Relaxed structures: La3RhAu

Films of La3RhAu were cut with (100) or (110) faces. Each has the bulk's composition, and bare surfaces. Indices refer to the conventional cell of the ordered crystal (Cmcm). The in-plane lattice was held at the bulk's, and all atoms relaxed.

La3RhAu (Cmcm), relaxed in PBEsol:
{"group": "Cmcm", "cell": {"a": 4.086, "b": 13.246, "c": 10.582}, "sites": [["Au", "4c", 0, 0.2512, 0.25], ["La", "4c", 0, 0.0758, 0.75], ["La", "8f", 0, 0.3607, 0.5642], ["Rh", "4a", 0, 0, 0]]}

The (100) surface of La3RhAu (Cmcm), 8.2 Å film, relaxed in r2SCAN:
40
Lattice="13.5847 0 0 0 10.7131 0 0 0 19.1285" pbc="T T F"
La 11.288 0.514 6.484
La 11.288 4.842 6.484
La 2.297 5.871 6.484
La 2.297 10.199 6.484
La 7.46 2.678 6.578
La 6.124 8.035 6.578
Rh 6.792 0 6.817
Au 3.69 2.678 6.82
Rh 6.792 5.357 6.817
Au 9.895 8.035 6.82
Rh 0 0 7.968
Rh 0 5.357 7.968
La 0.982 2.678 8.202
La 12.603 8.035 8.202
Au 9.993 2.678 8.321
Au 3.591 8.035 8.321
La 5.022 0.564 8.79
La 5.022 4.792 8.79
La 8.563 5.921 8.79
La 8.563 10.149 8.79
La 11.814 0.564 10.339
La 11.814 4.792 10.339
La 1.77 5.921 10.339
La 1.77 10.149 10.339
Au 3.201 2.678 10.808
Au 10.384 8.035 10.808
La 7.774 2.678 10.926
La 5.811 8.035 10.926
Rh 6.792 0 11.161
Rh 6.792 5.357 11.161
Rh 0 0 12.312
Au 10.482 2.678 12.309
Rh 0 5.357 12.312
Au 3.103 8.035 12.309
La 4.496 0.514 12.644
La 0.668 2.678 12.55
La 4.496 4.842 12.644
La 9.089 5.871 12.644
La 12.917 8.035 12.55
La 9.089 10.199 12.644

The (100) surface of La3RhAu (Cmcm), 8.2 Å film, relaxed in PBEsol:
40
Lattice="13.2453 0 0 0 10.5815 0 0 0 19.1285" pbc="T T F"
La 10.816 0.461 6.526
La 10.816 4.83 6.526
La 2.429 5.752 6.526
La 2.429 10.12 6.526
La 7.174 2.645 6.712
La 6.072 7.936 6.712
Rh 6.623 0 6.942
Au 3.707 2.645 6.921
Rh 6.623 5.291 6.942
Au 9.538 7.936 6.921
Rh 0 0 7.832
Rh 0 5.291 7.832
La 0.926 2.645 8.13
La 12.319 7.936 8.13
Au 9.715 2.645 8.41
Au 3.53 7.936 8.41
La 4.891 0.565 8.942
La 4.891 4.726 8.942
La 8.354 5.855 8.942
La 8.354 10.017 8.942
La 11.514 0.565 10.186
La 11.514 4.726 10.186
La 1.731 5.855 10.186
La 1.731 10.017 10.186
Au 3.093 2.645 10.718
Au 10.153 7.936 10.718
La 7.549 2.645 10.999
La 5.696 7.936 10.999
Rh 6.623 0 11.296
Rh 6.623 5.291 11.296
Rh 0 0 12.187
Au 10.33 2.645 12.208
Rh 0 5.291 12.187
Au 2.915 7.936 12.208
La 0.551 2.645 12.417
La 12.694 7.936 12.417
La 4.193 0.461 12.602
La 4.193 4.83 12.602
La 9.052 5.752 12.602
La 9.052 10.12 12.602

The (110) surface of La3RhAu (Cmcm), 11.7 Å film, relaxed in r2SCAN:
30
Lattice="10.7131 0 0 0 7.0996 0 0 0 23.6248" pbc="T T F"
La 5.868 5.942 6.695
La 10.202 5.942 6.695
Au 2.678 4.641 7.211
La 8.035 2.186 7.425
Rh 5.425 1.138 7.743
Rh 10.644 1.138 7.743
La 2.678 0.383 8.114
Au 8.035 4.955 8.718
La 0.627 3.555 9.319
La 4.729 3.555 9.319
La 6.006 0.019 10.347
La 10.064 0.019 10.347
Au 2.678 5.789 10.766
La 8.035 3.451 11.44
Rh 0 2.467 11.812
Rh 5.357 2.467 11.812
La 2.678 1.483 12.184
Au 8.035 6.245 12.859
La 0.65 4.916 13.278
La 4.707 4.916 13.278
La 5.984 1.38 14.306
La 10.086 1.38 14.306
Au 2.678 7.079 14.907
La 8.035 4.551 15.511
Rh 0.069 3.797 15.882
Rh 5.288 3.797 15.882
La 2.678 2.749 16.2
Au 8.035 0.294 16.414
La 0.511 6.092 16.93
La 4.845 6.092 16.93

The (110) surface of La3RhAu (Cmcm), 11.7 Å film, relaxed in PBEsol:
30
Lattice="10.5815 0 0 0 6.9306 0 0 0 23.6248" pbc="T T F"
La 5.779 5.752 6.758
La 10.093 5.752 6.758
Au 2.645 4.517 7.253
La 7.936 2.104 7.55
Rh 5.332 1.14 7.802
Rh 10.54 1.14 7.802
La 2.645 0.407 8.17
Au 7.936 4.879 8.752
La 0.642 3.518 9.368
La 4.649 3.518 9.368
La 5.939 0.003 10.361
La 9.933 0.003 10.361
Au 2.645 5.644 10.79
La 7.936 3.336 11.44
Rh 0 2.409 11.812
Rh 5.291 2.409 11.812
La 2.645 1.481 12.185
Au 7.936 6.104 12.835
La 0.648 4.814 13.263
La 4.642 4.814 13.263
La 5.933 1.299 14.257
La 9.94 1.299 14.257
Au 2.645 6.868 14.873
La 7.936 4.41 15.455
Rh 0.042 3.677 15.823
Rh 5.249 3.677 15.823
La 2.645 2.714 16.075
Au 7.936 0.3 16.372
La 0.488 5.996 16.867
La 4.803 5.996 16.867
